Crystal record: Sn4GeSiO8 (P3m1)

Sn4GeSiO8 was built from Mg4GeSiO8 (P3m1; itself made from Mg2SiO4 by substitution) by replacing Mg by Sn.

We optimised the atoms and lattice with plane-wave PBEsol in VASP, keeping the symmetry. We then ran the hybrid HSE06@PBE (GPAW) on the result. For comparison we relaxed it with the machine-learned potential SevenNet-0.

Computing times, on virtual CPUs of a shared server
Method | k-points | One run
PBEsol (VASP) | 5×5×6 | not given
r2SCAN+rVV10 (VASP) | 5×5×6 | not given
HSE06@PBE (GPAW) | 3×3×3 | 5.7 min on 6 CPUs
SevenNet-0 | n/a | under 1 s on 1 CPU
One run is the wall time to compute the 14-atom cell from scratch, at fixed geometry with those k-points, plus any analysis of its bands, orbitals and charges, which differs between methods.

A machine-learned potential finds that this structure, once disturbed, distorts and gains at least 125 meV per atom. The HSE06@PBE k-mesh misses a band edge, which was reached by a step of 0.09 eV along the PBEsol bands.

The crystal is trigonal (P3m1). Its primitive cell in POSCAR format:
Sn4GeSiO8
1.0
6.7487 0 0
-3.3744 5.8446 0
0 0 5.6657
O Sn Si Ge
8 4 1 1
Direct
0.3333 0.6667 0.2163
0.8057 0.1943 0.2035
0.6667 0.3333 0.7533
0.8057 0.6115 0.2035
0.3885 0.1943 0.2035
0.2013 0.7987 0.8139
0.2013 0.4026 0.8139
0.5974 0.7987 0.8139
0.4969 0.9938 0.496
0.0062 0.5031 0.496
0 0 0.9979
0.4969 0.5031 0.496
0.3333 0.6667 0.9278
0.6667 0.3333 0.0643

Si has 4 O at 1.63 to 1.67 Å; Sn has 6 O at 2.46 to 2.57 Å; Ge has 4 O at 1.76 to 1.81 Å.

Property | Method and value
Band gap (eV) | PBEsol gives 1.33, HSE06@PBE gives 2.14
Formation energy (eV/atom) | PBEsol gives −1.484, SevenNet-0 gives −1.482
Volume per atom (Å³) | PBEsol gives 15.96, SevenNet-0 gives 17.14

In PBEsol the valence edge is mainly O p and Sn s; the conduction edge is mainly Sn p and O p.

At 0 K, SevenNet-0 finds it unstable, with imaginary vibration at the zone centre (down to 185i cm⁻¹).